Crystal record: HgMg2S2Se (R3m)

This crystal was derived from HgZn2S2Se (R3m; itself made from ZnS by substitution) by replacing Zn by Mg.

How was it computed?
Our DFT code relaxed the cell in HSE06, with our DFT code's soft PAW datasets, plane waves to 420 eV, Gaussian smearing of 0.02 eV, and energies, forces and stresses corrected to twice the k-points along each axis by r2SCAN's change. A copy was also relaxed with r2SCAN (our DFT code), the hybrid HISS+SOC (our DFT code) and the machine-learned potential PET-OMAD-S.

Computing times, on virtual CPUs of a shared AMD EPYC server
Method | k-points | One run
HSE06 (our DFT code) | 4×4×4 | 1.7 min on 1 CPU
r2SCAN (our DFT code) | 7×7×7 | 66 s on 1 CPU
MVS (VASP) | 7×7×7 | not given
r2SCAN+D3(BJ)-ATM (our DFT code) | 7×7×7 | 42 s on 1 CPU
HISS+SOC (our DFT code) | 4×4×4 | 3.1 min on 6 CPUs
PET-OMAD-S | n/a | under 1 s on 1 CPU
One run is the wall time to compute the 6-atom cell from scratch, at fixed geometry with those k-points, plus any analysis of its bands, orbitals and charges, which differs between methods. Semilocal runs correct the energies, forces and stresses of HSE06 (our DFT code) and HISS+SOC (our DFT code) for a coarse k-mesh, and a single run's time leaves them out.

The formation energy's elemental references include the S8 molecule. HISS is a doubly range-separated hybrid on PBE, with exact exchange only at middle range. The HSE06 k-mesh is coarse, which can put its gap about 0.05 eV off.

Where are the atoms?
The crystal is trigonal, R3m (No. 160, hexagonal axes), with a = 4.140 Å, c = 30.181 Å. Its sites are S 3a (0, 0, 0.0821), 3a (0, 0, 0.3114); Mg 3a (0, 0, 0.0007), 3a (0, 0, 0.4381); Se 3a (0, 0, 0.5243); Hg 3a (0, 0, 0.2267). Hg has 1 S at 2.56 and 3 Se at 2.62 Å.

What is known of its stability?
At 0 K, HSE06 finds no imaginary vibration at the zone centre.

What does the calculation predict?
Property | HSE06 | r2SCAN | HISS+SOC | PET-OMAD-S
Band gap (eV) | 1.60 | 1.14 | 1.87 | n/a
Formation energy (eV/atom) | −1.112 | −1.151 | n/a | −0.977
Volume per atom (Å³) | 24.89 | 24.88 | 24.52 | 24.55
Bulk modulus (GPa) | n/a | n/a | 59 | 53
Harmonic-mean electron mass (m_e) | n/a | 0.160 | 0.180 | n/a
Harmonic-mean hole mass (m_e) | n/a | 0.36 | 0.35 | n/a

In HSE06 the gap is direct. All-electron LDA in the program FLEUR disagrees on the band gap, giving 0.55 eV. Local-orbital LDA in the program CP2K disagrees on the band gap, giving 0.57 eV.